Relaxed structures: Zr5Ag

One point defect at a time was put into Zr5Ag: Zr vacancy (site 1 of 3); Zr-on-Ag antisite; H interstitial. The perfect cell has 24 atoms. Its lattice was held, and the atoms relaxed.

Zr5Ag (P4/mmm), relaxed in r2SCAN:
{"group": "P4/mmm", "cell": {"a": 3.207, "c": 12.972}, "sites": [["Ag", "1d", 0.5, 0.5, 0.5], ["Zr", "1a", 0, 0, 0], ["Zr", "2g", 0, 0, 0.3451], ["Zr", "2h", 0.5, 0.5, 0.1756]]}

Zr5Ag (P4/mmm), relaxed in PBEsol:
{"group": "P4/mmm", "cell": {"a": 3.152, "c": 12.849}, "sites": [["Ag", "1d", 0.5, 0.5, 0.5], ["Zr", "1a", 0, 0, 0], ["Zr", "2g", 0, 0, 0.3447], ["Zr", "2h", 0.5, 0.5, 0.1737]]}

Zr5Ag (P4/mmm), relaxed in r2SCAN+rVV10:
{"group": "P4/mmm", "cell": {"a": 3.195, "c": 12.919}, "sites": [["Ag", "1d", 0.5, 0.5, 0.5], ["Zr", "1a", 0, 0, 0], ["Zr", "2g", 0, 0, 0.3455], ["Zr", "2h", 0.5, 0.5, 0.1755]]}

A neutral Zr vacancy (site 1 of 3) in Zr5Ag (P4/mmm), 24-atom cell, relaxed in r2SCAN:
23
Lattice="0 6.414 0 -6.414 0 0 3.207 3.207 12.972" pbc="T T T"
Zr -4.828 1.587 2.246
Zr -4.828 4.82 2.245
Zr -1.594 4.821 2.25
Zr -1.594 1.586 2.251
Zr -3.213 3.203 4.418
Zr -0.003 3.203 4.431
Zr -3.214 6.41 4.431
Zr -0.003 6.41 4.477
Ag -1.608 4.807 6.481
Ag 1.599 4.807 6.486
Ag -1.608 8.014 6.481
Ag 1.599 8.014 6.485
Zr -3.21 3.203 8.49
Zr -0.007 3.203 8.536
Zr -3.21 6.41 8.536
Zr -0.006 6.41 8.548
Zr -1.621 4.794 10.72
Zr 1.613 4.793 10.715
Zr -1.621 8.027 10.721
Zr 1.613 8.028 10.717
Zr 0.001 6.411 12.969
Zr 3.196 6.409 12.969
Zr 0.017 9.618 12.969

A neutral Zr vacancy (site 1 of 3) in Zr5Ag (P4/mmm), 24-atom cell, relaxed in PBEsol:
23
Lattice="0 6.3049 0 -6.3049 0 0 3.1524 3.1524 12.8493" pbc="T T T"
Zr -4.751 1.554 2.194
Zr -1.561 1.554 2.195
Zr -4.75 4.743 2.194
Zr -1.561 4.744 2.194
Zr -3.156 3.149 4.364
Zr -0.003 3.149 4.38
Zr -3.157 6.301 4.38
Zr -0.003 6.301 4.419
Ag -1.58 4.725 6.422
Ag 1.573 4.725 6.423
Ag -1.58 7.878 6.421
Ag 1.572 7.878 6.422
Zr -3.156 3.149 8.425
Zr -0.004 3.149 8.464
Zr -3.156 6.302 8.464
Zr -0.004 6.302 8.48
Zr -1.599 4.706 10.65
Zr 1.591 4.706 10.649
Zr 1.592 7.897 10.65
Zr -1.598 7.895 10.65
Zr -0.002 6.3 12.847
Zr 3.146 6.298 12.847
Zr 0.004 9.455 12.847

A neutral Zr vacancy (site 1 of 3) in Zr5Ag (P4/mmm), 24-atom cell, relaxed in r2SCAN+rVV10:
23
Lattice="0 6.3906 0 -6.3906 0 0 3.1953 3.1953 12.9195" pbc="T T T"
Zr -4.813 1.58 2.228
Zr -1.586 1.577 2.24
Zr -4.814 4.804 2.228
Zr -1.587 4.806 2.24
Zr -3.205 3.192 4.404
Zr -0.001 3.192 4.417
Zr -3.208 6.387 4.417
Zr -0.001 6.387 4.462
Ag -1.604 4.79 6.451
Ag 1.592 4.789 6.464
Ag -1.604 7.984 6.45
Ag 1.592 7.985 6.463
Zr -3.196 3.191 8.452
Zr -0.012 3.191 8.497
Zr -3.197 6.387 8.497
Zr -0.01 6.387 8.511
Zr -1.618 4.775 10.686
Zr 1.609 4.772 10.674
Zr -1.619 8 10.686
Zr 1.608 8.001 10.674
Zr 0.01 6.386 12.917
Zr 3.17 6.384 12.917
Zr 0.048 9.583 12.917

A neutral Zr-on-Ag antisite in Zr5Ag (P4/mmm), 24-atom cell, relaxed in r2SCAN:
{"group": "I4/mmm", "cell": {"a": 6.414, "c": 25.944}, "sites": [["Ag", "2a", 0, 0, 0], ["Ag", "4c", 0, 0.5, 0], ["Zr", "2b", 0, 0, 0.5], ["Zr", "4e", 0, 0, 0.1634], ["Zr", "4e", 0, 0, 0.3389], ["Zr", "8f", 0.25, 0.25, 0.25], ["Zr", "8g", 0, 0.5, 0.1637], ["Zr", "16m", 0.2499, 0.2499, 0.0785]]}

A neutral Zr-on-Ag antisite in Zr5Ag (P4/mmm), 24-atom cell, relaxed in PBEsol:
{"group": "I4/mmm", "cell": {"a": 6.305, "c": 25.699}, "sites": [["Ag", "2a", 0, 0, 0], ["Ag", "4c", 0, 0.5, 0], ["Zr", "2b", 0, 0, 0.5], ["Zr", "4e", 0, 0, 0.1641], ["Zr", "4e", 0, 0, 0.338], ["Zr", "8f", 0.25, 0.25, 0.25], ["Zr", "8g", 0, 0.5, 0.1644], ["Zr", "16m", 0.2493, 0.2493, 0.0786]]}

A neutral Zr-on-Ag antisite in Zr5Ag (P4/mmm), 24-atom cell, relaxed in r2SCAN+rVV10:
{"group": "I4/mmm", "cell": {"a": 6.391, "c": 25.839}, "sites": [["Ag", "2a", 0, 0, 0], ["Ag", "4c", 0, 0.5, 0], ["Zr", "2b", 0, 0, 0.5], ["Zr", "4e", 0, 0, 0.1635], ["Zr", "4e", 0, 0, 0.3389], ["Zr", "8f", 0.25, 0.25, 0.25], ["Zr", "8g", 0, 0.5, 0.1638], ["Zr", "16m", 0.2496, 0.2496, 0.0784]]}

A neutral H interstitial in Zr5Ag (P4/mmm), 24-atom cell, relaxed in r2SCAN:
{"group": "I4/mmm", "cell": {"a": 6.414, "c": 25.944}, "sites": [["Ag", "4d", 0, 0.5, 0.25], ["Ag", "4e", 0, 0, 0.2505], ["H", "2a", 0, 0, 0], ["Zr", "4e", 0, 0, 0.0883], ["Zr", "4e", 0, 0, 0.4122], ["Zr", "8g", 0, 0.5, 0.0882], ["Zr", "8h", 0.2474, 0.2474, 0.5], ["Zr", "16m", 0.2493, 0.2493, 0.1728]]}

A neutral H interstitial in Zr5Ag (P4/mmm), 24-atom cell, relaxed in PBEsol:
{"group": "I4/mmm", "cell": {"a": 6.305, "c": 25.699}, "sites": [["Ag", "4d", 0, 0.5, 0.25], ["Ag", "4e", 0, 0, 0.2505], ["H", "2a", 0, 0, 0], ["Zr", "4e", 0, 0, 0.0875], ["Zr", "4e", 0, 0, 0.4129], ["Zr", "8g", 0, 0.5, 0.0871], ["Zr", "8h", 0.2469, 0.2469, 0.5], ["Zr", "16m", 0.2493, 0.2493, 0.1726]]}

A neutral H interstitial in Zr5Ag (P4/mmm), 24-atom cell, relaxed in r2SCAN+rVV10:
{"group": "I4/mmm", "cell": {"a": 6.391, "c": 25.839}, "sites": [["Ag", "4d", 0, 0.5, 0.25], ["Ag", "4e", 0, 0, 0.2506], ["H", "2a", 0, 0, 0], ["Zr", "4e", 0, 0, 0.0882], ["Zr", "4e", 0, 0, 0.4122], ["Zr", "8g", 0, 0.5, 0.0881], ["Zr", "8h", 0.2473, 0.2473, 0.5], ["Zr", "16m", 0.2493, 0.2493, 0.173]]}
